Relaxed structures: SrSnO3

The amount of Ag in SrSnO3 was varied, by putting it in place of one Sn atom in cells of 40 and 20 atoms. In each cell the atoms and the lattice relaxed.

SrSnO3 (Imma), relaxed in r2SCAN0:
{"group": "Imma", "cell": {"a": 5.677, "b": 7.993, "c": 5.717}, "sites": [["O", "4e", 0, 0.25, 0.0689], ["O", "8g", 0.25, 0.0373, 0.75], ["Sn", "4a", 0, 0, 0], ["Sr", "4e", 0, 0.25, 0.5062]]}

Ag substituting for Sn in SrSnO3 (Imma), 12.5% Ag, spin-polarized, relaxed in r2SCAN:
{"group": "C2/m", "cell": {"a": 11.511, "b": 11.385, "c": 9.918, "beta": 125.13}, "sites": [["Ag", "2d", 0, 0.5, 0.5], ["O", "4i", 0.1614, 0, 0.7469], ["O", "4i", 0.1733, 0.5, 0.7633], ["O", "8j", 0.1015, 0.3758, 0.4547], ["O", "8j", 0.1019, 0.1261, 0.9545], ["O", "8j", 0.1043, 0.126, 0.4589], ["O", "8j", 0.1062, 0.3751, 0.9632], ["O", "8j", 0.1614, 0.2509, 0.2516], ["Sn", "2c", 0, 0, 0.5], ["Sn", "4f", 0.25, 0.25, 0.5], ["Sn", "4g", 0, 0.2499, 0], ["Sn", "4i", 0.2465, 0, 0.9933], ["Sr", "4i", 0.1171, 0.5, 0.2475], ["Sr", "4i", 0.1225, 0, 0.2516], ["Sr", "8j", 0.1215, 0.2556, 0.749]]}

Ag substituting for Sn in SrSnO3 (Imma), 12.5% Ag, spin-polarized, relaxed in PBEsol:
{"group": "C2/m", "cell": {"a": 11.504, "b": 11.36, "c": 9.903, "beta": 125.05}, "sites": [["Ag", "2d", 0, 0.5, 0.5], ["O", "4i", 0.165, 0, 0.7468], ["O", "4i", 0.1764, 0.5, 0.7632], ["O", "8j", 0.0987, 0.3762, 0.4505], ["O", "8j", 0.0994, 0.1262, 0.9497], ["O", "8j", 0.1015, 0.1262, 0.4535], ["O", "8j", 0.1039, 0.3752, 0.9585], ["O", "8j", 0.1645, 0.2519, 0.2517], ["Sn", "2c", 0, 0, 0.5], ["Sn", "4f", 0.25, 0.25, 0.5], ["Sn", "4g", 0, 0.2501, 0], ["Sn", "4i", 0.2465, 0, 0.9934], ["Sr", "4i", 0.1158, 0.5, 0.2472], ["Sr", "4i", 0.1211, 0, 0.2512], ["Sr", "8j", 0.1205, 0.2558, 0.7488]]}

Ag substituting for Sn in SrSnO3 (Imma), 12.5% Ag, spin-polarized, relaxed in HSE06:
{"group": "C2/m", "cell": {"a": 11.469, "b": 11.367, "c": 9.899, "beta": 125.05}, "sites": [["Ag", "2d", 0, 0.5, 0.5], ["O", "4i", 0.1616, 0, 0.7467], ["O", "4i", 0.1735, 0.5, 0.7633], ["O", "8j", 0.1008, 0.3767, 0.4557], ["O", "8j", 0.1018, 0.1262, 0.9542], ["O", "8j", 0.1044, 0.1261, 0.4586], ["O", "8j", 0.1059, 0.3752, 0.9627], ["O", "8j", 0.1617, 0.2513, 0.2519], ["Sn", "2c", 0, 0, 0.5], ["Sn", "4f", 0.25, 0.25, 0.5], ["Sn", "4g", 0, 0.25, 0], ["Sn", "4i", 0.2464, 0, 0.9931], ["Sr", "4i", 0.1168, 0.5, 0.2479], ["Sr", "4i", 0.122, 0, 0.2514], ["Sr", "8j", 0.1212, 0.2557, 0.749]]}

Ag substituting for Sn in SrSnO3 (Imma), 12.5% Ag, spin-polarized, relaxed in r2SCAN0:
{"group": "C2/m", "cell": {"a": 11.405, "b": 11.298, "c": 9.841, "beta": 125.11}, "sites": [["Ag", "2d", 0, 0.5, 0.5], ["O", "4i", 0.1596, 0, 0.7467], ["O", "4i", 0.1702, 0.5, 0.7622], ["O", "8j", 0.1026, 0.3769, 0.4595], ["O", "8j", 0.1034, 0.126, 0.9573], ["O", "8j", 0.1059, 0.1261, 0.4614], ["O", "8j", 0.1073, 0.3751, 0.9654], ["O", "8j", 0.1594, 0.2512, 0.2518], ["Sn", "2c", 0, 0, 0.5], ["Sn", "4f", 0.25, 0.25, 0.5], ["Sn", "4g", 0, 0.2499, 0], ["Sn", "4i", 0.2465, 0, 0.9933], ["Sr", "4i", 0.1176, 0.5, 0.2481], ["Sr", "4i", 0.1232, 0, 0.2515], ["Sr", "8j", 0.1219, 0.2556, 0.749]]}

Ag substituting for Sn in SrSnO3 (Imma), 25% Ag, spin-polarized, relaxed in r2SCAN:
{"group": "P2/m", "cell": {"a": 5.791, "b": 5.712, "c": 8.03, "beta": 90.09}, "sites": [["Ag", "1c", 0, 0, 0.5], ["O", "2m", 0.0823, 0, 0.7503], ["O", "2n", 0.4271, 0.5, 0.7506], ["O", "4o", 0.2493, 0.25, 0.0399], ["O", "4o", 0.253, 0.2536, 0.4545], ["Sn", "1a", 0, 0, 0], ["Sn", "1e", 0.5, 0.5, 0], ["Sn", "1h", 0.5, 0.5, 0.5], ["Sr", "2m", 0.4897, 0, 0.2534], ["Sr", "2n", 0.0049, 0.5, 0.2538]]}

Ag substituting for Sn in SrSnO3 (Imma), 25% Ag, spin-polarized, relaxed in PBEsol (doubtful):
{"group": "P2/m", "cell": {"a": 5.799, "b": 5.703, "c": 7.987, "beta": 90.34}, "sites": [["Ag", "1c", 0, 0, 0.5], ["O", "2m", 0.0879, 0, 0.7468], ["O", "2n", 0.4204, 0.5, 0.7518], ["O", "4o", 0.2487, 0.2493, 0.0439], ["O", "4o", 0.2518, 0.2543, 0.4519], ["Sn", "1a", 0, 0, 0], ["Sn", "1e", 0.5, 0.5, 0], ["Sn", "1h", 0.5, 0.5, 0.5], ["Sr", "2m", 0.4878, 0, 0.2548], ["Sr", "2n", 0.0058, 0.5, 0.2544]]}
